Relaxed structures: HfNbN2

A uniaxial stress strained HfNbN2 along [100]. Positive strain is tensile. Indices refer to the conventional cell of the ordered crystal (P4/mmm). On the cubic axes of the simpler crystal in which Nb and Hf aren't told apart, [100] is of the type <110>. The atoms and the rest of the lattice relaxed, so that the only stress is the imposed one.

HfNbN2 (P4/mmm), -1% uniaxial strain along [100], relaxed in PBEsol (VASP):
{"group": "Pmmm", "cell": {"a": 3.103, "b": 3.155, "c": 4.444}, "sites": [["Hf", "1f", 0.5, 0.5, 0], ["N", "1a", 0, 0, 0], ["N", "1h", 0.5, 0.5, 0.5], ["Nb", "1c", 0, 0, 0.5]]}

HfNbN2 (P4/mmm), +1% uniaxial strain along [100], relaxed in PBEsol (VASP):
{"group": "Pmmm", "cell": {"a": 3.115, "b": 3.166, "c": 4.437}, "sites": [["Hf", "1f", 0.5, 0.5, 0], ["N", "1a", 0, 0, 0], ["N", "1h", 0.5, 0.5, 0.5], ["Nb", "1c", 0, 0, 0.5]]}

HfNbN2 (P4/mmm), +2% uniaxial strain along [100], relaxed in PBEsol (VASP):
{"group": "Pmmm", "cell": {"a": 3.097, "b": 3.197, "c": 4.433}, "sites": [["Hf", "1f", 0.5, 0.5, 0], ["N", "1a", 0, 0, 0], ["N", "1h", 0.5, 0.5, 0.5], ["Nb", "1c", 0, 0, 0.5]]}

HfNbN2 (P4/mmm), +2% uniaxial strain along [100], other dimensions held, relaxed in PBEsol (VASP):
{"group": "Pmmm", "cell": {"a": 3.135, "b": 3.197, "c": 4.44}, "sites": [["Hf", "1f", 0.5, 0.5, 0], ["N", "1a", 0, 0, 0], ["N", "1h", 0.5, 0.5, 0.5], ["Nb", "1c", 0, 0, 0.5]]}
